Relaxed structures: GaAlNAs

One point defect at a time was put into GaAlNAs: N vacancy; Ga-on-N antisite. The perfect cell has 36 atoms. Its lattice was held, and the atoms relaxed.

A neutral N vacancy in GaAlNAs (P3m1), 36-atom cell, relaxed in PBEsol (VASP):
{"group": "R3m", "cell": {"a": 10.69, "c": 17.989}, "sites": [["Al", "3a", 0, 0, 0.0365], ["Al", "3a", 0, 0, 0.3729], ["Al", "3a", 0, 0, 0.6527], ["Al", "18c", 0.0018, 0.335, 0.0376], ["As", "9b", 0.1974, 0.0987, 0.7613], ["As", "9b", 0.2221, 0.111, 0.4398], ["As", "9b", 0.2222, 0.1111, 0.1016], ["Ga", "9b", 0.2149, 0.4298, 0.2441], ["Ga", "9b", 0.2182, 0.1091, 0.9005], ["Ga", "9b", 0.2216, 0.4432, 0.9047], ["N", "3a", 0, 0, 0.2681], ["N", "3a", 0, 0, 0.9329], ["N", "18c", 0.0108, 0.334, 0.9334]]}

A neutral Ga-on-N antisite in GaAlNAs (P3m1), 36-atom cell, relaxed in PBEsol (VASP):
{"group": "R3m", "cell": {"a": 10.69, "c": 17.989}, "sites": [["Al", "3a", 0, 0, 0.0343], ["Al", "3a", 0, 0, 0.371], ["Al", "3a", 0, 0, 0.7244], ["Al", "18c", 0.0023, 0.3337, 0.0346], ["As", "9b", 0.2161, 0.4322, 0.4366], ["As", "9b", 0.2206, 0.4412, 0.1009], ["As", "9b", 0.2218, 0.1109, 0.0984], ["Ga", "3a", 0, 0, 0.5891], ["Ga", "9b", 0.2068, 0.4136, 0.237], ["Ga", "9b", 0.2205, 0.1102, 0.2358], ["Ga", "9b", 0.2214, 0.4429, 0.5696], ["N", "3a", 0, 0, 0.2657], ["N", "3a", 0, 0, 0.93], ["N", "18c", 0.0144, 0.3406, 0.9312]]}
